Tetragonal TlPbI2Br from first principles

TlPbI2Br was modelled from CsPbI2Br (P4/mmm; itself made from CsPbI3 by substitution) by replacing Cs by Tl.

The geometry is from PBE (our DFT code, 420 eV cutoff) under symmetry constraints. Single-point runs followed with G0W0@PBE (ABINIT) and LAK (VASP). Values from the machine-learned potential PET-OMat-S follow a separate relaxation.

Computing times, on virtual CPUs of a shared Intel Xeon (Granite Rapids) server
Method | k-points | One run
PBE (our DFT code) | 4×4×5 | 31 s on 1 CPU
LAK (VASP) | 4×4×5 | not given
HSE06@PBE (GPAW) | 2×2×3 | not given
G0W0@PBE (ABINIT) | 2×2×2 | not given
PET-OMat-S | n/a | under 1 s on 1 CPU
One run is the wall time to compute the 5-atom cell from scratch, at fixed geometry with those k-points, plus any analysis of its bands, orbitals and charges, which differs between methods.

A machine-learned potential finds that this structure, once disturbed, distorts and gains at least 97 meV per atom. The G0W0@PBE gap is rough, as its k-mesh is coarse. Spin-orbit coupling is left out of the properties listed below, though the crystal holds I, Pb and Tl. The formation energy's elemental references include the Br2 molecule and the I2 molecule.

The crystal is tetragonal, P4/mmm (No. 123), with a = 6.381 Å, c = 5.879 Å. Its sites are Br 1b (0, 0, 1/2); I 2f (0, 1/2, 0); Tl 1d (1/2, 1/2, 1/2); Pb 1a (0, 0, 0). Pb has 2 Br at 2.94 and 4 I at 3.19 Å.

Band gap (eV): PBE gives 1.41, G0W0@PBE gives 2.11, LAK gives 1.82
Formation energy (eV/atom): PBE gives −0.739, PET-OMat-S gives −0.762
Volume per atom (Å³): PBE gives 47.88, PET-OMat-S gives 47.57
Bulk modulus (GPa): PBE gives 16, PET-OMat-S gives 16
Harmonic-mean electron mass (m_e): PBE gives 0.179
Harmonic-mean hole mass (m_e): PBE gives 0.15
Shear modulus (GPa): PBE gives 6, PET-OMat-S gives 5

In PBE the gap is direct; the valence edge is mainly I p, Pb s and Br p; the conduction edge is mainly Pb p.

At 0 K, PBE finds it unstable, with imaginary vibration at the zone centre (down to 38i cm⁻¹).